Relaxed structures: Mo7Ag

One point defect at a time was put into Mo7Ag: Mo vacancy (site 2 of 4); Mo-on-Ag antisite. The perfect cell has 32 atoms. Its lattice was held, and the atoms relaxed.

Mo7Ag (C2/m), relaxed in r2SCAN+rVV10:
{"group": "C2/m", "cell": {"a": 5.458, "b": 8.886, "c": 5.475, "beta": 109.19}, "sites": [["Ag", "2c", 0, 0, 0.5], ["Mo", "2a", 0, 0, 0], ["Mo", "2b", 0, 0.5, 0], ["Mo", "2d", 0, 0.5, 0.5], ["Mo", "8j", 0.2407, 0.2425, 0.2489]]}

A neutral Mo vacancy (site 2 of 4) in Mo7Ag (C2/m), 32-atom cell, relaxed in r2SCAN:
{"group": "C2/m", "cell": {"a": 13.785, "b": 8.908, "c": 10.534, "beta": 128.6}, "sites": [["Ag", "4i", 0.1145, 0, 0.8877], ["Ag", "4i", 0.1214, 0.5, 0.3642], ["Mo", "2b", 0, 0.5, 0], ["Mo", "2c", 0, 0, 0.5], ["Mo", "2d", 0, 0.5, 0.5], ["Mo", "4i", 0.1276, 0, 0.3777], ["Mo", "4i", 0.1288, 0.5, 0.8773], ["Mo", "4i", 0.247, 0, 0.7513], ["Mo", "4i", 0.2481, 0, 0.25], ["Mo", "8j", 0.0572, 0.2549, 0.6849], ["Mo", "8j", 0.0593, 0.2391, 0.1789], ["Mo", "8j", 0.191, 0.2444, 0.5677], ["Mo", "8j", 0.193, 0.2588, 0.0689]]}

A neutral Mo vacancy (site 2 of 4) in Mo7Ag (C2/m), 32-atom cell, relaxed in PBEsol:
{"group": "C2/m", "cell": {"a": 13.679, "b": 8.853, "c": 10.467, "beta": 128.6}, "sites": [["Ag", "4i", 0.113, 0, 0.8893], ["Ag", "4i", 0.1207, 0.5, 0.3621], ["Mo", "2b", 0, 0.5, 0], ["Mo", "2c", 0, 0, 0.5], ["Mo", "2d", 0, 0.5, 0.5], ["Mo", "4i", 0.1283, 0, 0.3782], ["Mo", "4i", 0.1297, 0.5, 0.8774], ["Mo", "4i", 0.2464, 0, 0.7515], ["Mo", "4i", 0.2478, 0, 0.2492], ["Mo", "8j", 0.0573, 0.2541, 0.6852], ["Mo", "8j", 0.0593, 0.2386, 0.1786], ["Mo", "8j", 0.1907, 0.245, 0.568], ["Mo", "8j", 0.1929, 0.2589, 0.069]]}

A neutral Mo vacancy (site 2 of 4) in Mo7Ag (C2/m), 32-atom cell, relaxed in r2SCAN+rVV10:
{"group": "C2/m", "cell": {"a": 13.748, "b": 8.886, "c": 10.508, "beta": 128.6}, "sites": [["Ag", "4i", 0.1145, 0, 0.8876], ["Ag", "4i", 0.1213, 0.5, 0.364], ["Mo", "2b", 0, 0.5, 0], ["Mo", "2c", 0, 0, 0.5], ["Mo", "2d", 0, 0.5, 0.5], ["Mo", "4i", 0.1276, 0, 0.3778], ["Mo", "4i", 0.1289, 0.5, 0.8773], ["Mo", "4i", 0.247, 0, 0.7513], ["Mo", "4i", 0.2478, 0, 0.2496], ["Mo", "8j", 0.0572, 0.2548, 0.685], ["Mo", "8j", 0.0592, 0.2389, 0.1788], ["Mo", "8j", 0.1911, 0.2446, 0.5677], ["Mo", "8j", 0.1929, 0.2586, 0.0688]]}

A neutral Mo-on-Ag antisite in Mo7Ag (C2/m), 32-atom cell, relaxed in r2SCAN (doubtful: the result may have an error that comes from the set-up or the analysis):
{"group": "C2/m", "cell": {"a": 13.785, "b": 8.908, "c": 10.534, "beta": 128.6}, "sites": [["Ag", "2b", 0, 0.5, 0], ["Ag", "4i", 0.2492, 0, 0.2492], ["Mo", "2a", 0, 0, 0], ["Mo", "2c", 0, 0, 0.5], ["Mo", "2d", 0, 0.5, 0.5], ["Mo", "4i", 0.1206, 0, 0.3753], ["Mo", "4i", 0.1251, 0.5, 0.8738], ["Mo", "4i", 0.1251, 0.5, 0.3757], ["Mo", "4i", 0.1265, 0, 0.8779], ["Mo", "4i", 0.2454, 0, 0.7455], ["Mo", "8j", 0.0659, 0.253, 0.6883], ["Mo", "8j", 0.0668, 0.2427, 0.1933], ["Mo", "8j", 0.1826, 0.259, 0.0571], ["Mo", "8j", 0.1867, 0.246, 0.5597]]}

A neutral Mo-on-Ag antisite in Mo7Ag (C2/m), 32-atom cell, relaxed in PBEsol (doubtful: the result may have an error that comes from the set-up or the analysis):
{"group": "C2/m", "cell": {"a": 13.679, "b": 8.853, "c": 10.467, "beta": 128.6}, "sites": [["Ag", "2b", 0, 0.5, 0], ["Ag", "4i", 0.2491, 0, 0.2491], ["Mo", "2a", 0, 0, 0], ["Mo", "2c", 0, 0, 0.5], ["Mo", "2d", 0, 0.5, 0.5], ["Mo", "4i", 0.1208, 0, 0.3757], ["Mo", "4i", 0.1248, 0.5, 0.8732], ["Mo", "4i", 0.1253, 0.5, 0.3755], ["Mo", "4i", 0.1264, 0, 0.8776], ["Mo", "4i", 0.2454, 0, 0.7455], ["Mo", "8j", 0.0658, 0.253, 0.6884], ["Mo", "8j", 0.0667, 0.2427, 0.1933], ["Mo", "8j", 0.1827, 0.2589, 0.0571], ["Mo", "8j", 0.1865, 0.2461, 0.5595]]}

A neutral Mo-on-Ag antisite in Mo7Ag (C2/m), 32-atom cell, relaxed in r2SCAN+rVV10 (doubtful: the result may have an error that comes from the set-up or the analysis):
{"group": "C2/m", "cell": {"a": 13.748, "b": 8.886, "c": 10.508, "beta": 128.6}, "sites": [["Ag", "2b", 0, 0.5, 0], ["Ag", "4i", 0.2491, 0, 0.2492], ["Mo", "2a", 0, 0, 0], ["Mo", "2c", 0, 0, 0.5], ["Mo", "2d", 0, 0.5, 0.5], ["Mo", "4i", 0.1207, 0, 0.3753], ["Mo", "4i", 0.1251, 0.5, 0.8737], ["Mo", "4i", 0.1252, 0.5, 0.3756], ["Mo", "4i", 0.1265, 0, 0.878], ["Mo", "4i", 0.2455, 0, 0.7456], ["Mo", "8j", 0.0659, 0.253, 0.6883], ["Mo", "8j", 0.0668, 0.2428, 0.1933], ["Mo", "8j", 0.1826, 0.2589, 0.0572], ["Mo", "8j", 0.1867, 0.2461, 0.5598]]}
